Relaxed structures: BaSr2Zn

In BaSr2Zn, every Zn atom was replaced by Cd or In. Each began in the structure of BaSr2Zn, and the atoms and the lattice relaxed within its symmetry.

BaSr2Zn (I4/mmm), relaxed in HISS:
{"group": "I4/mmm", "cell": {"a": 5.865, "c": 21.289}, "sites": [["Ba", "4e", 0, 0, 0.1577], ["Sr", "4c", 0, 0.5, 0], ["Sr", "4e", 0, 0, 0.3395], ["Zn", "4d", 0, 0.5, 0.25]]}

BaSr2Cd (I4/mmm), relaxed in PBEsol:
{"group": "I4/mmm", "cell": {"a": 5.818, "c": 20.625}, "sites": [["Ba", "4e", 0, 0, 0.1532], ["Cd", "4d", 0, 0.5, 0.25], ["Sr", "4c", 0, 0.5, 0], ["Sr", "4e", 0, 0, 0.3423]]}

BaSr2Cd (I4/mmm), relaxed in r2SCAN+SOC:
{"group": "I4/mmm", "cell": {"a": 5.933, "c": 21.275}, "sites": [["Ba", "4e", 0, 0, 0.1547], ["Cd", "4d", 0, 0.5, 0.25], ["Sr", "4c", 0, 0.5, 0], ["Sr", "4e", 0, 0, 0.3409]]}

BaSr2Cd (I4/mmm), relaxed in HSE06:
{"group": "I4/mmm", "cell": {"a": 5.994, "c": 21.268}, "sites": [["Ba", "4e", 0, 0, 0.1539], ["Cd", "4d", 0, 0.5, 0.25], ["Sr", "4c", 0, 0.5, 0], ["Sr", "4e", 0, 0, 0.343]]}

BaSr2Cd (I4/mmm), relaxed in HISS:
{"group": "I4/mmm", "cell": {"a": 6.011, "c": 21.329}, "sites": [["Ba", "4e", 0, 0, 0.1543], ["Cd", "4d", 0, 0.5, 0.25], ["Sr", "4c", 0, 0.5, 0], ["Sr", "4e", 0, 0, 0.3427]]}

BaSr2In (I4/mmm), relaxed in PBEsol:
{"group": "I4/mmm", "cell": {"a": 5.861, "c": 20.554}, "sites": [["Ba", "4e", 0, 0, 0.1545], ["In", "4d", 0, 0.5, 0.25], ["Sr", "4c", 0, 0.5, 0], ["Sr", "4e", 0, 0, 0.3432]]}

BaSr2In (I4/mmm), relaxed in r2SCAN+SOC:
{"group": "I4/mmm", "cell": {"a": 5.983, "c": 21.179}, "sites": [["Ba", "4e", 0, 0, 0.1561], ["In", "4d", 0, 0.5, 0.25], ["Sr", "4c", 0, 0.5, 0], ["Sr", "4e", 0, 0, 0.3411]]}

BaSr2In (I4/mmm), relaxed in HSE06:
{"group": "I4/mmm", "cell": {"a": 6.0, "c": 21.25}, "sites": [["Ba", "4e", 0, 0, 0.1556], ["In", "4d", 0, 0.5, 0.25], ["Sr", "4c", 0, 0.5, 0], ["Sr", "4e", 0, 0, 0.3428]]}

BaSr2In (I4/mmm), relaxed in HISS:
{"group": "I4/mmm", "cell": {"a": 6.006, "c": 21.316}, "sites": [["Ba", "4e", 0, 0, 0.1559], ["In", "4d", 0, 0.5, 0.25], ["Sr", "4c", 0, 0.5, 0], ["Sr", "4e", 0, 0, 0.3424]]}

BaSr2Cd (I4/mmm), held on the lattice of BaSr2Zn, relaxed in r2SCAN:
{"group": "I4/mmm", "cell": {"a": 5.777, "c": 21.207}, "sites": [["Ba", "4e", 0, 0, 0.1532], ["Cd", "4d", 0, 0.5, 0.25], ["Sr", "4c", 0, 0.5, 0], ["Sr", "4e", 0, 0, 0.3413]]}

BaSr2Cd (I4/mmm), held on the lattice of BaSr2Zn, relaxed in PBEsol:
{"group": "I4/mmm", "cell": {"a": 5.66, "c": 20.557}, "sites": [["Ba", "4e", 0, 0, 0.1517], ["Cd", "4d", 0, 0.5, 0.25], ["Sr", "4c", 0, 0.5, 0], ["Sr", "4e", 0, 0, 0.3429]]}

BaSr2Cd (I4/mmm), held on the lattice of BaSr2Zn, relaxed in r2SCAN+SOC:
{"group": "I4/mmm", "cell": {"a": 5.775, "c": 21.201}, "sites": [["Ba", "4e", 0, 0, 0.1532], ["Cd", "4d", 0, 0.5, 0.25], ["Sr", "4c", 0, 0.5, 0], ["Sr", "4e", 0, 0, 0.3413]]}

BaSr2Cd (I4/mmm), held on the lattice of BaSr2Zn, relaxed in HSE06:
{"group": "I4/mmm", "cell": {"a": 5.848, "c": 21.219}, "sites": [["Ba", "4e", 0, 0, 0.1528], ["Cd", "4d", 0, 0.5, 0.25], ["Sr", "4c", 0, 0.5, 0], ["Sr", "4e", 0, 0, 0.3431]]}

BaSr2Cd (I4/mmm), held on the lattice of BaSr2Zn, relaxed in HISS:
{"group": "I4/mmm", "cell": {"a": 5.865, "c": 21.287}, "sites": [["Ba", "4e", 0, 0, 0.1532], ["Cd", "4d", 0, 0.5, 0.25], ["Sr", "4c", 0, 0.5, 0], ["Sr", "4e", 0, 0, 0.3428]]}
